Relaxed structures: Ag7Cu

Films of Ag7Cu with (100) faces were cut to different thicknesses. Each has the bulk's composition, and bare surfaces. The in-plane lattice was held at the bulk's, and all atoms relaxed.

Ag7Cu (Cmmm), relaxed in r2SCAN:
{"group": "Cmmm", "cell": {"a": 7.817, "b": 11.71, "c": 2.9}, "sites": [["Ag", "2b", 0, 0.5, 0], ["Ag", "4i", 0, 0.257, 0], ["Ag", "8q", 0.2343, 0.121, 0.5], ["Cu", "2a", 0, 0, 0]]}

The (100) surface of Ag7Cu (Cmmm), 7.8 Å film, relaxed in r2SCAN:
16
Lattice="2.8996 0 0 0 11.7078 0 0 0 20.5533" pbc="T T F"
Ag 1.45 4.481 6.629
Ag 1.45 7.227 6.629
Ag 0 0 8.331
Ag 0 2.797 8.309
Ag 0 8.911 8.309
Cu 0 5.854 8.388
Ag 1.45 4.424 10.185
Ag 1.45 7.283 10.185
Ag 1.45 1.429 10.369
Ag 1.45 10.278 10.369
Cu 0 0 12.165
Ag 0 3.057 12.244
Ag 0 5.854 12.222
Ag 0 8.651 12.244
Ag 1.45 1.373 13.924
Ag 1.45 10.335 13.924

The (100) surface of Ag7Cu (Cmmm), 7.8 Å film, relaxed in PBEsol:
16
Lattice="2.8656 0 0 0 11.5254 0 0 0 20.5533" pbc="T T F"
Ag 1.433 4.406 6.633
Ag 1.433 7.12 6.633
Ag 0 0 8.341
Ag 0 2.769 8.325
Ag 0 8.756 8.325
Cu 0 5.763 8.398
Ag 1.433 4.352 10.197
Ag 1.433 7.173 10.197
Ag 1.433 1.41 10.356
Ag 1.433 10.115 10.356
Cu 0 0 12.155
Ag 0 2.993 12.229
Ag 0 5.763 12.212
Ag 0 8.532 12.229
Ag 1.433 1.357 13.92
Ag 1.433 10.169 13.92

The (100) surface of Ag7Cu (Cmmm), 11.7 Å film, relaxed in r2SCAN:
24
Lattice="2.8996 0 0 0 11.7078 0 0 0 24.4374" pbc="T T F"
Ag 1.45 4.482 6.633
Ag 1.45 7.226 6.633
Ag 0 0 8.307
Ag 0 2.784 8.295
Ag 0 8.924 8.295
Cu 0 5.854 8.388
Ag 1.45 4.416 10.163
Ag 1.45 7.292 10.163
Ag 1.45 1.411 10.359
Ag 1.45 10.296 10.359
Cu 0 0 12.219
Ag 0 2.968 12.219
Ag 0 5.854 12.219
Ag 0 8.74 12.219
Ag 1.45 1.411 14.079
Ag 1.45 10.296 14.079
Ag 1.45 4.416 14.275
Ag 1.45 7.292 14.275
Cu 0 5.854 16.049
Ag 0 0 16.13
Ag 0 2.784 16.142
Ag 0 8.924 16.142
Ag 1.45 4.482 17.805
Ag 1.45 7.226 17.805

The (100) surface of Ag7Cu (Cmmm), 11.7 Å film, relaxed in PBEsol:
24
Lattice="2.8656 0 0 0 11.5254 0 0 0 24.4374" pbc="T T F"
Ag 1.433 4.407 6.64
Ag 1.433 7.119 6.64
Ag 0 0 8.334
Ag 0 2.758 8.319
Ag 0 8.767 8.319
Cu 0 5.763 8.403
Ag 1.433 4.345 10.185
Ag 1.433 7.18 10.185
Ag 1.433 1.396 10.358
Ag 1.433 10.129 10.358
Cu 0 0 12.219
Ag 0 2.913 12.219
Ag 0 5.763 12.219
Ag 0 8.612 12.219
Ag 1.433 1.396 14.079
Ag 1.433 10.129 14.079
Ag 1.433 4.345 14.252
Ag 1.433 7.18 14.252
Cu 0 5.763 16.035
Ag 0 0 16.104
Ag 0 2.758 16.118
Ag 0 8.767 16.118
Ag 1.433 4.407 17.797
Ag 1.433 7.119 17.797

The (100) surface of Ag7Cu (Cmmm), 15.5 Å film, relaxed in r2SCAN:
32
Lattice="2.8996 0 0 0 11.7078 0 0 0 28.3216" pbc="T T F"
Ag 1.45 4.478 6.634
Ag 1.45 7.23 6.634
Ag 0 0 8.311
Ag 0 2.773 8.286
Ag 0 8.935 8.286
Cu 0 5.854 8.386
Ag 1.45 4.416 10.149
Ag 1.45 7.292 10.149
Ag 1.45 1.413 10.367
Ag 1.45 10.295 10.367
Cu 0 0 12.22
Ag 0 2.99 12.213
Ag 0 5.854 12.196
Ag 0 8.718 12.213
Ag 1.45 1.413 14.054
Ag 1.45 10.295 14.054
Ag 1.45 4.441 14.268
Ag 1.45 7.267 14.268
Ag 0 0 16.126
Ag 0 2.864 16.109
Cu 0 5.854 16.102
Ag 0 8.844 16.109
Ag 1.45 4.441 17.955
Ag 1.45 7.267 17.955
Ag 1.45 1.438 18.173
Ag 1.45 10.27 18.173
Cu 0 0 19.935
Ag 0 3.081 20.035
Ag 0 5.854 20.011
Ag 0 8.627 20.035
Ag 1.45 1.376 21.687
Ag 1.45 10.332 21.687

The (100) surface of Ag7Cu (Cmmm), 15.5 Å film, relaxed in PBEsol:
32
Lattice="2.8656 0 0 0 11.5254 0 0 0 28.3216" pbc="T T F"
Ag 1.433 4.402 6.661
Ag 1.433 7.123 6.661
Ag 0 2.749 8.329
Ag 0 8.777 8.329
Ag 0 0 8.352
Cu 0 5.763 8.418
Ag 1.433 4.345 10.188
Ag 1.433 7.18 10.188
Ag 1.433 1.396 10.38
Ag 1.433 10.13 10.38
Cu 0 0 12.233
Ag 0 2.931 12.225
Ag 0 5.763 12.211
Ag 0 8.595 12.225
Ag 1.433 1.397 14.067
Ag 1.433 10.129 14.067
Ag 1.433 4.366 14.254
Ag 1.433 7.159 14.254
Ag 0 0 16.11
Ag 0 2.832 16.096
Cu 0 5.763 16.088
Ag 0 8.693 16.096
Ag 1.433 4.367 17.942
Ag 1.433 7.158 17.942
Ag 1.433 1.418 18.134
Ag 1.433 10.108 18.134
Cu 0 0 19.904
Ag 0 3.014 19.993
Ag 0 5.763 19.97
Ag 0 8.511 19.993
Ag 1.433 1.36 21.661
Ag 1.433 10.165 21.661

The (100) surface of Ag7Cu (Cmmm), 19.4 Å film, relaxed in r2SCAN:
40
Lattice="2.8996 0 0 0 11.7078 0 0 0 32.2058" pbc="T T F"
Ag 1.45 4.479 6.591
Ag 1.45 7.229 6.591
Ag 0 0 8.289
Ag 0 2.785 8.266
Ag 0 8.923 8.266
Cu 0 5.854 8.351
Ag 1.45 4.422 10.129
Ag 1.45 7.286 10.129
Ag 1.45 1.415 10.35
Ag 1.45 10.293 10.35
Cu 0 0 12.205
Ag 0 2.996 12.193
Ag 0 5.854 12.194
Ag 0 8.712 12.193
Ag 1.45 1.417 14.034
Ag 1.45 10.291 14.034
Ag 1.45 4.437 14.266
Ag 1.45 7.271 14.266
Ag 0 0 16.103
Ag 0 2.851 16.103
Cu 0 5.854 16.103
Ag 0 8.857 16.103
Ag 1.45 4.437 17.94
Ag 1.45 7.271 17.94
Ag 1.45 1.417 18.171
Ag 1.45 10.291 18.171
Cu 0 0 20.001
Ag 0 2.996 20.013
Ag 0 5.854 20.012
Ag 0 8.712 20.013
Ag 1.45 1.415 21.856
Ag 1.45 10.293 21.856
Ag 1.45 4.422 22.077
Ag 1.45 7.286 22.077
Ag 0 0 23.917
Ag 0 2.785 23.94
Cu 0 5.854 23.855
Ag 0 8.923 23.94
Ag 1.45 4.479 25.614
Ag 1.45 7.229 25.614

The (100) surface of Ag7Cu (Cmmm), 19.4 Å film, relaxed in PBEsol:
40
Lattice="2.8656 0 0 0 11.5254 0 0 0 32.2058" pbc="T T F"
Ag 1.433 4.405 6.642
Ag 1.433 7.121 6.642
Ag 0 2.76 8.33
Ag 0 8.766 8.33
Ag 0 0 8.351
Cu 0 5.763 8.406
Ag 1.433 4.351 10.19
Ag 1.433 7.175 10.19
Ag 1.433 1.397 10.383
Ag 1.433 10.128 10.383
Cu 0 0 12.237
Ag 0 2.937 12.225
Ag 0 5.763 12.226
Ag 0 8.589 12.225
Ag 1.433 1.4 14.066
Ag 1.433 10.125 14.066
Ag 1.433 4.363 14.266
Ag 1.433 7.163 14.266
Ag 0 0 16.103
Ag 0 2.821 16.103
Cu 0 5.763 16.103
Ag 0 8.704 16.103
Ag 1.433 4.363 17.94
Ag 1.433 7.163 17.94
Ag 1.433 1.4 18.14
Ag 1.433 10.125 18.14
Cu 0 0 19.968
Ag 0 2.937 19.981
Ag 0 5.763 19.979
Ag 0 8.589 19.981
Ag 1.433 1.397 21.823
Ag 1.433 10.128 21.823
Ag 1.433 4.351 22.016
Ag 1.433 7.175 22.016
Cu 0 5.763 23.799
Ag 0 0 23.854
Ag 0 2.76 23.876
Ag 0 8.766 23.876
Ag 1.433 4.405 25.564
Ag 1.433 7.121 25.564
